Relaxed structures: Ta3TiV2C6

In Ta3TiV2C6, one C atom in 24 (site 2 of 6) was replaced by B, Si or Ge. All runs used one cell of 48 atoms, in which the atoms and the lattice relaxed.

Ta3TiV2C6 (P3m1), relaxed in PBEsol:
{"group": "P3m1", "cell": {"a": 3.064, "c": 14.861}, "sites": [["C", "1a", 0, 0, 0.2354], ["C", "1a", 0, 0, 0.7605], ["C", "1b", "1/3", "2/3", 0.4097], ["C", "1b", "1/3", "2/3", 0.927], ["C", "1c", "2/3", "1/3", 0.081], ["C", "1c", "2/3", "1/3", 0.5859], ["Ta", "1a", 0, 0, 0.4982], ["Ta", "1b", "1/3", "2/3", 0.6735], ["Ta", "1c", "2/3", "1/3", 0.3222], ["Ti", "1c", "2/3", "1/3", 0.8447], ["V", "1a", 0, 0, 0.0048], ["V", "1b", "1/3", "2/3", 0.157]]}

Ta3TiV2C6 (P3m1), relaxed in r2SCAN+rVV10:
{"group": "P3m1", "cell": {"a": 3.076, "c": 14.938}, "sites": [["C", "1a", 0, 0, 0.2404], ["C", "1a", 0, 0, 0.7634], ["C", "1b", "1/3", "2/3", 0.0735], ["C", "1b", "1/3", "2/3", 0.59], ["C", "1c", "2/3", "1/3", 0.4144], ["C", "1c", "2/3", "1/3", 0.9187], ["Ta", "1a", 0, 0, 0.5018], ["Ta", "1b", "1/3", "2/3", 0.3271], ["Ta", "1c", "2/3", "1/3", 0.6774], ["Ti", "1c", "2/3", "1/3", 0.1556], ["V", "1a", 0, 0, 0.995], ["V", "1b", "1/3", "2/3", 0.8428]]}

Ta3TiV2C6 (P3m1), relaxed in HSE06:
{"group": "P3m1", "cell": {"a": 3.066, "c": 14.877}, "sites": [["C", "1a", 0, 0, 0.0728], ["C", "1a", 0, 0, 0.5906], ["C", "1b", "1/3", "2/3", 0.4142], ["C", "1b", "1/3", "2/3", 0.9189], ["C", "1c", "2/3", "1/3", 0.2393], ["C", "1c", "2/3", "1/3", 0.7648], ["Ta", "1a", 0, 0, 0.3269], ["Ta", "1b", "1/3", "2/3", 0.6781], ["Ta", "1c", "2/3", "1/3", 0.5019], ["Ti", "1b", "1/3", "2/3", 0.1548], ["V", "1a", 0, 0, 0.8437], ["V", "1c", "2/3", "1/3", 0.994]]}

Ta3TiV2C6 (P3m1), relaxed in HISS:
{"group": "P3m1", "cell": {"a": 3.055, "c": 14.816}, "sites": [["C", "1a", 0, 0, 0.2352], ["C", "1a", 0, 0, 0.7609], ["C", "1b", "1/3", "2/3", 0.4091], ["C", "1b", "1/3", "2/3", 0.9274], ["C", "1c", "2/3", "1/3", 0.081], ["C", "1c", "2/3", "1/3", 0.5858], ["Ta", "1a", 0, 0, 0.4982], ["Ta", "1b", "1/3", "2/3", 0.673], ["Ta", "1c", "2/3", "1/3", 0.3215], ["Ti", "1c", "2/3", "1/3", 0.8456], ["V", "1a", 0, 0, 0.0066], ["V", "1b", "1/3", "2/3", 0.1558]]}

B substituting for C (site 2 of 6) in Ta3TiV2C6 (P3m1), 1 in 24, relaxed in r2SCAN:
{"group": "P3m1", "cell": {"a": 6.172, "c": 14.988}, "sites": [["B", "1a", 0, 0, 0.7609], ["C", "1a", 0, 0, 0.2371], ["C", "1b", "1/3", "2/3", 0.0804], ["C", "1b", "1/3", "2/3", 0.5846], ["C", "1c", "2/3", "1/3", 0.4098], ["C", "1c", "2/3", "1/3", 0.9276], ["C", "3d", 0.0003, 0.5001, 0.2369], ["C", "3d", 0.166, 0.3321, 0.4097], ["C", "3d", 0.1674, 0.3348, 0.9268], ["C", "3d", 0.333, 0.1665, 0.0821], ["C", "3d", 0.3336, 0.1668, 0.5851], ["C", "3d", 0.5003, 0.0006, 0.7591], ["Ta", "1a", 0, 0, 0.497], ["Ta", "1b", "1/3", "2/3", 0.3252], ["Ta", "1c", "2/3", "1/3", 0.6734], ["Ta", "3d", 0.1669, 0.3337, 0.6721], ["Ta", "3d", 0.3349, 0.1675, 0.3217], ["Ta", "3d", 0.501, 0.002, 0.4978], ["Ti", "1b", "1/3", "2/3", 0.8422], ["Ti", "3d", 0.3375, 0.1688, 0.846], ["V", "1a", 0, 0, 0.01], ["V", "1c", "2/3", "1/3", 0.1525], ["V", "3d", 0.0117, 0.5059, 0.0041], ["V", "3d", 0.1751, 0.3502, 0.1584]]}

B substituting for C (site 2 of 6) in Ta3TiV2C6 (P3m1), 1 in 24, relaxed in r2SCAN+rVV10:
{"group": "P3m1", "cell": {"a": 6.161, "c": 14.961}, "sites": [["B", "1a", 0, 0, 0.761], ["C", "1a", 0, 0, 0.2368], ["C", "1b", "1/3", "2/3", 0.0805], ["C", "1b", "1/3", "2/3", 0.5846], ["C", "1c", "2/3", "1/3", 0.4098], ["C", "1c", "2/3", "1/3", 0.9278], ["C", "3d", 0.0001, 0.5001, 0.2368], ["C", "3d", 0.1661, 0.3322, 0.4096], ["C", "3d", 0.1673, 0.3345, 0.9268], ["C", "3d", 0.333, 0.1665, 0.082], ["C", "3d", 0.3337, 0.1668, 0.5851], ["C", "3d", 0.5003, 0.0006, 0.7593], ["Ta", "1a", 0, 0, 0.4972], ["Ta", "1b", "1/3", "2/3", 0.3249], ["Ta", "1c", "2/3", "1/3", 0.6733], ["Ta", "3d", 0.1669, 0.3338, 0.6721], ["Ta", "3d", 0.3349, 0.1674, 0.3218], ["Ta", "3d", 0.5009, 0.0019, 0.4977], ["Ti", "1b", "1/3", "2/3", 0.8425], ["Ti", "3d", 0.3376, 0.1688, 0.8459], ["V", "1a", 0, 0, 0.0093], ["V", "1c", "2/3", "1/3", 0.1532], ["V", "3d", 0.0108, 0.5054, 0.0043], ["V", "3d", 0.1745, 0.349, 0.1582]]}

B substituting for C (site 2 of 6) in Ta3TiV2C6 (P3m1), 1 in 24, relaxed in HSE06:
{"group": "P3m1", "cell": {"a": 6.142, "c": 14.911}, "sites": [["B", "1a", 0, 0, 0.7619], ["C", "1a", 0, 0, 0.2355], ["C", "1b", "1/3", "2/3", 0.0795], ["C", "1b", "1/3", "2/3", 0.5848], ["C", "1c", "2/3", "1/3", 0.4091], ["C", "1c", "2/3", "1/3", 0.9284], ["C", "3d", 0.0006, 0.5003, 0.2358], ["C", "3d", 0.1658, 0.3317, 0.4091], ["C", "3d", 0.1676, 0.3353, 0.9275], ["C", "3d", 0.3329, 0.1664, 0.0821], ["C", "3d", 0.3335, 0.1668, 0.5853], ["C", "3d", 0.5003, 0.0007, 0.7604], ["Ta", "1a", 0, 0, 0.4969], ["Ta", "1b", "1/3", "2/3", 0.3253], ["Ta", "1c", "2/3", "1/3", 0.6734], ["Ta", "3d", 0.1669, 0.3338, 0.6721], ["Ta", "3d", 0.3343, 0.1672, 0.3209], ["Ta", "3d", 0.5009, 0.0019, 0.4977], ["Ti", "1b", "1/3", "2/3", 0.8422], ["Ti", "3d", 0.3379, 0.169, 0.8469], ["V", "1a", 0, 0, 0.012], ["V", "1c", "2/3", "1/3", 0.1511], ["V", "3d", 0.0148, 0.5074, 0.0047], ["V", "3d", 0.1778, 0.3557, 0.1575]]}

B substituting for C (site 2 of 6) in Ta3TiV2C6 (P3m1), 1 in 24, relaxed in HISS:
{"group": "P3m1", "cell": {"a": 6.119, "c": 14.856}, "sites": [["B", "1a", 0, 0, 0.7621], ["C", "1a", 0, 0, 0.2356], ["C", "1b", "1/3", "2/3", 0.0788], ["C", "1b", "1/3", "2/3", 0.5847], ["C", "1c", "2/3", "1/3", 0.4088], ["C", "1c", "2/3", "1/3", 0.9286], ["C", "3d", 0.0013, 0.5006, 0.2357], ["C", "3d", 0.1658, 0.3316, 0.409], ["C", "3d", 0.1678, 0.3356, 0.9278], ["C", "3d", 0.3325, 0.1663, 0.0823], ["C", "3d", 0.3335, 0.1668, 0.5853], ["C", "3d", 0.5003, 0.0007, 0.7605], ["Ta", "1a", 0, 0, 0.4969], ["Ta", "1b", "1/3", "2/3", 0.3255], ["Ta", "1c", "2/3", "1/3", 0.6733], ["Ta", "3d", 0.1668, 0.3336, 0.6721], ["Ta", "3d", 0.3342, 0.1671, 0.3204], ["Ta", "3d", 0.501, 0.002, 0.4978], ["Ti", "1b", "1/3", "2/3", 0.8423], ["Ti", "3d", 0.3377, 0.1689, 0.847], ["V", "1a", 0, 0, 0.0127], ["V", "1c", "2/3", "1/3", 0.1502], ["V", "3d", 0.015, 0.5075, 0.0049], ["V", "3d", 0.1791, 0.3582, 0.1573]]}

Si substituting for C (site 2 of 6) in Ta3TiV2C6 (P3m1), 1 in 24, relaxed in r2SCAN:
{"group": "P3m1", "cell": {"a": 6.21, "c": 15.081}, "sites": [["C", "1a", 0, 0, 0.2372], ["C", "1b", "1/3", "2/3", 0.0828], ["C", "1b", "1/3", "2/3", 0.579], ["C", "1c", "2/3", "1/3", 0.4077], ["C", "1c", "2/3", "1/3", 0.9331], ["C", "3d", 0.0003, 0.5002, 0.2371], ["C", "3d", 0.1658, 0.3315, 0.4079], ["C", "3d", 0.1687, 0.3374, 0.9286], ["C", "3d", 0.3328, 0.1664, 0.0835], ["C", "3d", 0.3348, 0.1674, 0.5824], ["C", "3d", 0.5008, 0.0015, 0.7584], ["Si", "1a", 0, 0, 0.7659], ["Ta", "1a", 0, 0, 0.4938], ["Ta", "1b", "1/3", "2/3", 0.3254], ["Ta", "1c", "2/3", "1/3", 0.6743], ["Ta", "3d", 0.1731, 0.3462, 0.6639], ["Ta", "3d", 0.3342, 0.1671, 0.3201], ["Ta", "3d", 0.5012, 0.0024, 0.4962], ["Ti", "1b", "1/3", "2/3", 0.84], ["Ti", "3d", 0.3538, 0.1769, 0.8538], ["V", "1a", 0, 0, 0.0154], ["V", "1c", "2/3", "1/3", 0.1515], ["V", "3d", 0.0192, 0.5096, 0.0065], ["V", "3d", 0.1755, 0.3511, 0.1596]]}

Si substituting for C (site 2 of 6) in Ta3TiV2C6 (P3m1), 1 in 24, relaxed in PBEsol:
{"group": "P3m1", "cell": {"a": 6.172, "c": 14.974}, "sites": [["C", "1a", 0, 0, 0.2352], ["C", "1b", "1/3", "2/3", 0.0827], ["C", "1b", "1/3", "2/3", 0.5792], ["C", "1c", "2/3", "1/3", 0.4074], ["C", "1c", "2/3", "1/3", 0.9346], ["C", "3d", 0.1659, 0.3318, 0.4075], ["C", "3d", 0.168, 0.336, 0.9287], ["C", "3d", 0.3329, 0.1665, 0.083], ["C", "3d", 0.3349, 0.1674, 0.5828], ["C", "3d", 0.5002, 0.0003, 0.236], ["C", "3d", 0.5006, 0.0012, 0.7595], ["Si", "1a", 0, 0, 0.7674], ["Ta", "1a", 0, 0, 0.4944], ["Ta", "1b", "1/3", "2/3", 0.3239], ["Ta", "1c", "2/3", "1/3", 0.674], ["Ta", "3d", 0.1734, 0.3467, 0.6646], ["Ta", "3d", 0.3338, 0.1669, 0.3201], ["Ta", "3d", 0.501, 0.0021, 0.4957], ["Ti", "1b", "1/3", "2/3", 0.8414], ["Ti", "3d", 0.3556, 0.1778, 0.8541], ["V", "1a", 0, 0, 0.0132], ["V", "1c", "2/3", "1/3", 0.1531], ["V", "3d", 0.0174, 0.5087, 0.007], ["V", "3d", 0.1741, 0.3482, 0.1588]]}

Si substituting for C (site 2 of 6) in Ta3TiV2C6 (P3m1), 1 in 24, relaxed in r2SCAN+rVV10:
{"group": "P3m1", "cell": {"a": 6.198, "c": 15.053}, "sites": [["C", "1a", 0, 0, 0.2368], ["C", "1b", "1/3", "2/3", 0.0828], ["C", "1b", "1/3", "2/3", 0.579], ["C", "1c", "2/3", "1/3", 0.4077], ["C", "1c", "2/3", "1/3", 0.9333], ["C", "3d", 0.0001, 0.5001, 0.2371], ["C", "3d", 0.1658, 0.3316, 0.4079], ["C", "3d", 0.1685, 0.337, 0.9286], ["C", "3d", 0.3328, 0.1664, 0.0834], ["C", "3d", 0.3348, 0.1674, 0.5824], ["C", "3d", 0.5008, 0.0016, 0.7586], ["Si", "1a", 0, 0, 0.766], ["Ta", "1a", 0, 0, 0.4941], ["Ta", "1b", "1/3", "2/3", 0.3251], ["Ta", "1c", "2/3", "1/3", 0.674], ["Ta", "3d", 0.1731, 0.3462, 0.664], ["Ta", "3d", 0.3341, 0.167, 0.3202], ["Ta", "3d", 0.5011, 0.0022, 0.4961], ["Ti", "1b", "1/3", "2/3", 0.8403], ["Ti", "3d", 0.354, 0.177, 0.8537], ["V", "1a", 0, 0, 0.0148], ["V", "1c", "2/3", "1/3", 0.1521], ["V", "3d", 0.0184, 0.5092, 0.0066], ["V", "3d", 0.1751, 0.3503, 0.1595]]}

Si substituting for C (site 2 of 6) in Ta3TiV2C6 (P3m1), 1 in 24, relaxed in HSE06:
{"group": "P3m1", "cell": {"a": 6.181, "c": 14.998}, "sites": [["C", "1a", 0, 0, 0.2356], ["C", "1b", "1/3", "2/3", 0.0823], ["C", "1b", "1/3", "2/3", 0.5792], ["C", "1c", "2/3", "1/3", 0.4071], ["C", "1c", "2/3", "1/3", 0.9341], ["C", "3d", 0.0004, 0.5002, 0.2358], ["C", "3d", 0.1656, 0.3312, 0.4073], ["C", "3d", 0.1689, 0.3378, 0.9292], ["C", "3d", 0.3331, 0.1665, 0.0834], ["C", "3d", 0.3349, 0.1674, 0.5825], ["C", "3d", 0.5009, 0.0017, 0.7598], ["Si", "1a", 0, 0, 0.7671], ["Ta", "1a", 0, 0, 0.4939], ["Ta", "1b", "1/3", "2/3", 0.3249], ["Ta", "1c", "2/3", "1/3", 0.6743], ["Ta", "3d", 0.1731, 0.3461, 0.6641], ["Ta", "3d", 0.3338, 0.1669, 0.3194], ["Ta", "3d", 0.501, 0.002, 0.4961], ["Ti", "1b", "1/3", "2/3", 0.8398], ["Ti", "3d", 0.3542, 0.1771, 0.8547], ["V", "1a", 0, 0, 0.0174], ["V", "1c", "2/3", "1/3", 0.1505], ["V", "3d", 0.0222, 0.5111, 0.0068], ["V", "3d", 0.1773, 0.3546, 0.1588]]}

Si substituting for C (site 2 of 6) in Ta3TiV2C6 (P3m1), 1 in 24, relaxed in HISS:
{"group": "P3m1", "cell": {"a": 6.157, "c": 14.938}, "sites": [["C", "1a", 0, 0, 0.2357], ["C", "1b", "1/3", "2/3", 0.0823], ["C", "1b", "1/3", "2/3", 0.5794], ["C", "1c", "2/3", "1/3", 0.407], ["C", "1c", "2/3", "1/3", 0.934], ["C", "3d", 0.0005, 0.5003, 0.2356], ["C", "3d", 0.1656, 0.3312, 0.4072], ["C", "3d", 0.1693, 0.3387, 0.9295], ["C", "3d", 0.333, 0.1665, 0.0834], ["C", "3d", 0.3349, 0.1674, 0.5825], ["C", "3d", 0.5009, 0.0019, 0.76], ["Si", "1a", 0, 0, 0.7674], ["Ta", "1a", 0, 0, 0.494], ["Ta", "1b", "1/3", "2/3", 0.3245], ["Ta", "1c", "2/3", "1/3", 0.6742], ["Ta", "3d", 0.1729, 0.3458, 0.6643], ["Ta", "3d", 0.3335, 0.1668, 0.3192], ["Ta", "3d", 0.5009, 0.0018, 0.496], ["Ti", "1b", "1/3", "2/3", 0.8393], ["Ti", "3d", 0.3541, 0.1771, 0.8548], ["V", "1a", 0, 0, 0.0187], ["V", "1c", "2/3", "1/3", 0.1502], ["V", "3d", 0.0239, 0.512, 0.0068], ["V", "3d", 0.1777, 0.3555, 0.1584]]}

Ge substituting for C (site 2 of 6) in Ta3TiV2C6 (P3m1), 1 in 24, relaxed in r2SCAN:
{"group": "P3m1", "cell": {"a": 6.215, "c": 15.092}, "sites": [["C", "1a", 0, 0, 0.2371], ["C", "1b", "1/3", "2/3", 0.0831], ["C", "1b", "1/3", "2/3", 0.5776], ["C", "1c", "2/3", "1/3", 0.4073], ["C", "1c", "2/3", "1/3", 0.9341], ["C", "3d", 0.0003, 0.5001, 0.2372], ["C", "3d", 0.1656, 0.3313, 0.4074], ["C", "3d", 0.1688, 0.3376, 0.9291], ["C", "3d", 0.3329, 0.1664, 0.0838], ["C", "3d", 0.3349, 0.1675, 0.5821], ["C", "3d", 0.5007, 0.0014, 0.7583], ["Ge", "1a", 0, 0, 0.7657], ["Ta", "1a", 0, 0, 0.4933], ["Ta", "1b", "1/3", "2/3", 0.3255], ["Ta", "1c", "2/3", "1/3", 0.6749], ["Ta", "3d", 0.1747, 0.3495, 0.6621], ["Ta", "3d", 0.334, 0.167, 0.3198], ["Ta", "3d", 0.5008, 0.0016, 0.4959], ["Ti", "1b", "1/3", "2/3", 0.8395], ["Ti", "3d", 0.3549, 0.1774, 0.8555], ["V", "1a", 0, 0, 0.0163], ["V", "1c", "2/3", "1/3", 0.1514], ["V", "3d", 0.0203, 0.5102, 0.0072], ["V", "3d", 0.1763, 0.3526, 0.1596]]}

Ge substituting for C (site 2 of 6) in Ta3TiV2C6 (P3m1), 1 in 24, relaxed in PBEsol:
{"group": "P3m1", "cell": {"a": 6.179, "c": 14.991}, "sites": [["C", "1a", 0, 0, 0.2352], ["C", "1b", "1/3", "2/3", 0.0831], ["C", "1b", "1/3", "2/3", 0.5777], ["C", "1c", "2/3", "1/3", 0.407], ["C", "1c", "2/3", "1/3", 0.9355], ["C", "3d", 0.1658, 0.3316, 0.4072], ["C", "3d", 0.1682, 0.3363, 0.9291], ["C", "3d", 0.333, 0.1665, 0.0834], ["C", "3d", 0.335, 0.1675, 0.5825], ["C", "3d", 0.5002, 0.0004, 0.2361], ["C", "3d", 0.5006, 0.0011, 0.7593], ["Ge", "1a", 0, 0, 0.7669], ["Ta", "1a", 0, 0, 0.494], ["Ta", "1b", "1/3", "2/3", 0.3238], ["Ta", "1c", "2/3", "1/3", 0.6745], ["Ta", "3d", 0.1749, 0.3499, 0.6628], ["Ta", "3d", 0.3334, 0.1667, 0.3199], ["Ta", "3d", 0.5007, 0.0015, 0.4954], ["Ti", "1b", "1/3", "2/3", 0.841], ["Ti", "3d", 0.3566, 0.1783, 0.8557], ["V", "1a", 0, 0, 0.0138], ["V", "1c", "2/3", "1/3", 0.1533], ["V", "3d", 0.0178, 0.5089, 0.0078], ["V", "3d", 0.1738, 0.3476, 0.1588]]}

Ge substituting for C (site 2 of 6) in Ta3TiV2C6 (P3m1), 1 in 24, relaxed in r2SCAN+rVV10:
{"group": "P3m1", "cell": {"a": 6.205, "c": 15.067}, "sites": [["C", "1a", 0, 0, 0.2368], ["C", "1b", "1/3", "2/3", 0.0832], ["C", "1b", "1/3", "2/3", 0.5776], ["C", "1c", "2/3", "1/3", 0.4074], ["C", "1c", "2/3", "1/3", 0.9342], ["C", "3d", 0.0001, 0.5, 0.2372], ["C", "3d", 0.1657, 0.3314, 0.4075], ["C", "3d", 0.1686, 0.3372, 0.929], ["C", "3d", 0.3329, 0.1665, 0.0838], ["C", "3d", 0.3349, 0.1675, 0.5822], ["C", "3d", 0.5007, 0.0015, 0.7584], ["Ge", "1a", 0, 0, 0.7657], ["Ta", "1a", 0, 0, 0.4937], ["Ta", "1b", "1/3", "2/3", 0.3251], ["Ta", "1c", "2/3", "1/3", 0.6745], ["Ta", "3d", 0.1748, 0.3496, 0.6623], ["Ta", "3d", 0.3338, 0.1669, 0.32], ["Ta", "3d", 0.5008, 0.0015, 0.4958], ["Ti", "1b", "1/3", "2/3", 0.8399], ["Ti", "3d", 0.3549, 0.1775, 0.8553], ["V", "1a", 0, 0, 0.0154], ["V", "1c", "2/3", "1/3", 0.1521], ["V", "3d", 0.0191, 0.5095, 0.0074], ["V", "3d", 0.1752, 0.3504, 0.1595]]}

Ge substituting for C (site 2 of 6) in Ta3TiV2C6 (P3m1), 1 in 24, relaxed in HSE06:
{"group": "P3m1", "cell": {"a": 6.188, "c": 15.01}, "sites": [["C", "1a", 0, 0, 0.2356], ["C", "1b", "1/3", "2/3", 0.0827], ["C", "1b", "1/3", "2/3", 0.5779], ["C", "1c", "2/3", "1/3", 0.4068], ["C", "1c", "2/3", "1/3", 0.935], ["C", "3d", 0.0004, 0.5002, 0.2359], ["C", "3d", 0.1655, 0.331, 0.4069], ["C", "3d", 0.1691, 0.3382, 0.9297], ["C", "3d", 0.3332, 0.1666, 0.0837], ["C", "3d", 0.335, 0.1675, 0.5822], ["C", "3d", 0.5009, 0.0017, 0.7597], ["Ge", "1a", 0, 0, 0.7667], ["Ta", "1a", 0, 0, 0.4935], ["Ta", "1b", "1/3", "2/3", 0.3249], ["Ta", "1c", "2/3", "1/3", 0.6748], ["Ta", "3d", 0.1748, 0.3496, 0.6624], ["Ta", "3d", 0.3333, 0.1666, 0.3192], ["Ta", "3d", 0.5004, 0.0009, 0.4957], ["Ti", "1b", "1/3", "2/3", 0.8394], ["Ti", "3d", 0.3552, 0.1776, 0.8563], ["V", "1a", 0, 0, 0.0181], ["V", "1c", "2/3", "1/3", 0.1506], ["V", "3d", 0.0229, 0.5114, 0.0076], ["V", "3d", 0.1773, 0.3546, 0.1588]]}

Ge substituting for C (site 2 of 6) in Ta3TiV2C6 (P3m1), 1 in 24, relaxed in HISS:
{"group": "P3m1", "cell": {"a": 6.164, "c": 14.948}, "sites": [["C", "1a", 0, 0, 0.2357], ["C", "1b", "1/3", "2/3", 0.0827], ["C", "1b", "1/3", "2/3", 0.5781], ["C", "1c", "2/3", "1/3", 0.4066], ["C", "1c", "2/3", "1/3", 0.9348], ["C", "3d", 0.0006, 0.5003, 0.2357], ["C", "3d", 0.1655, 0.331, 0.4068], ["C", "3d", 0.1695, 0.339, 0.93], ["C", "3d", 0.3331, 0.1666, 0.0837], ["C", "3d", 0.335, 0.1675, 0.5822], ["C", "3d", 0.501, 0.0019, 0.7598], ["Ge", "1a", 0, 0, 0.7669], ["Ta", "1a", 0, 0, 0.4937], ["Ta", "1b", "1/3", "2/3", 0.3245], ["Ta", "1c", "2/3", "1/3", 0.6747], ["Ta", "3d", 0.1746, 0.3493, 0.6626], ["Ta", "3d", 0.3331, 0.1666, 0.319], ["Ta", "3d", 0.5003, 0.0006, 0.4957], ["Ti", "1b", "1/3", "2/3", 0.839], ["Ti", "3d", 0.355, 0.1775, 0.8564], ["V", "1a", 0, 0, 0.0192], ["V", "1c", "2/3", "1/3", 0.1504], ["V", "3d", 0.0242, 0.5121, 0.0076], ["V", "3d", 0.1777, 0.3553, 0.1584]]}
